Ni5GeGa (P4/mmm)

This crystal was modelled from Ni5GeSi (P4/mmm) by replacing Si by Ga.

How was it computed?
Our DFT code relaxed the cell in r2SCAN, with our DFT code's soft PAW datasets, plane waves to 500 eV, Gaussian smearing of 0.1 eV. A copy was also relaxed with the hybrid HSE06 (our DFT code), PBEsol (our DFT code) and the machine-learned potential PET-OMat-S.

Computing times, on virtual CPUs of a shared AMD EPYC server
Method | k-points | One run
r2SCAN (our DFT code) | 10×10×6 | 52 s on 1 CPU
PBEsol (our DFT code) | 10×10×6 | 38 s on 1 CPU
r2SCAN+rVV10 (our DFT code) | 10×10×6 | 35 s on 1 CPU
TM (VASP) | 10×10×6 | not given
HSE06 (our DFT code) | 8×8×5 | 43 s on 4 CPUs
PET-OMat-S | n/a | under 1 s on 1 CPU
One run is the wall time to compute the 7-atom cell from scratch, at fixed geometry with those k-points, plus any analysis of its bands, orbitals and charges, which differs between methods.

The properties listed below are for a state with no moment on Ni. HSE06 tends to make a metal's bands too wide and its moments too large, so a GGA is often nearer to measurement. The density of states is a broadened average over interpolated bands, and can be 20% or more from the value at the Fermi level itself.

Where are the atoms?
The crystal is tetragonal, P4/mmm (No. 123), with a = 3.611 Å, c = 6.442 Å. Its sites are Ga 1b (0, 0, 1/2); Ni 1a (0, 0, 0), 4i (0, 1/2, 0.259); Ge 1c (1/2, 1/2, 0).

What is known of its stability?
At 0 K, PBEsol finds an imaginary vibration in a supercell of 224 atoms, which may only come from too few k-points, though HSE06 finds no imaginary vibration at the zone centre.

What does the calculation predict?
Property | r2SCAN | HSE06 | PBEsol | PET-OMat-S
Formation energy (eV/atom) | −0.142 | −0.152 | −0.204 | −0.174
Volume per atom (Å³) | 12.00 | 12.00 | 11.91 | 12.37
Bulk modulus (GPa) | n/a | n/a | 179 | 158
Density of states at E_F (states/eV per atom) | 0.90 | 0.51 | 0.97 | n/a
Shear modulus (GPa) | n/a | n/a | 63 | 56
Debye temperature from elasticity (K) | n/a | n/a | 394 | 375
Highest phonon at Γ (cm⁻¹) | n/a | 295 | 297 | 288

It has no band gap in r2SCAN, and the states at the Fermi level are mainly Ni d. It has none in HSE06 either.